Relaxed structures: CdAg

Films of CdAg with (11-20) faces were cut to different thicknesses. Each has the bulk's composition, and bare surfaces. The in-plane lattice was held at the bulk's, and all atoms relaxed.

The (11-20) surface of CdAg (P-6m2), 6.0 Å film, relaxed in PBEsol (VASP):
8
Lattice="4.7063 0 0 0 5.1805 0 0 0 17.4895" pbc="T T F"
Cd 2.353 0.943 6.48
Ag 0 2.484 6.727
Cd 2.353 3.531 7.828
Ag 0 5.13 7.905
Ag 0 2.54 9.585
Cd 2.353 0.941 9.662
Ag 0 5.074 10.763
Cd 2.353 3.533 11.009

The (11-20) surface of CdAg (P-6m2), 7.5 Å film, relaxed in PBEsol (VASP):
10
Lattice="4.7063 0 0 0 5.1805 0 0 0 18.986" pbc="T T F"
Cd 2.353 0.917 6.443
Ag 0 2.479 6.689
Cd 2.353 3.515 7.886
Ag 0 5.14 7.982
Cd 2.353 0.915 9.493
Ag 0 2.611 9.493
Ag 0 5.14 11.004
Cd 2.353 3.515 11.1
Ag 0 2.479 12.297
Cd 2.353 0.917 12.543

The (11-20) surface of CdAg (P-6m2), 9.0 Å film, relaxed in PBEsol (VASP):
12
Lattice="4.7063 0 0 0 5.1805 0 0 0 20.4825" pbc="T T F"
Cd 2.353 0.914 6.512
Ag 0 2.478 6.727
Cd 2.353 3.516 7.839
Ag 0 5.125 7.991
Ag 0 2.59 9.548
Cd 2.353 0.918 9.557
Ag 0 0 10.934
Cd 2.353 3.508 10.925
Ag 0 2.535 12.492
Cd 2.353 0.926 12.643
Ag 0 5.068 13.755
Cd 2.353 3.505 13.971

The (11-20) surface of CdAg (P-6m2), 10.5 Å film, relaxed in PBEsol (VASP):
14
Lattice="4.7063 0 0 0 5.1805 0 0 0 21.979" pbc="T T F"
Cd 2.353 0.914 6.446
Ag 0 2.468 6.726
Cd 2.353 3.505 7.858
Ag 0 5.124 7.972
Cd 2.353 0.902 9.487
Ag 0 2.602 9.544
Ag 0 0.01 10.989
Cd 2.353 3.5 10.989
Ag 0 2.602 12.435
Cd 2.353 0.902 12.492
Ag 0 5.124 14.007
Cd 2.353 3.505 14.121
Ag 0 2.468 15.253
Cd 2.353 0.914 15.532
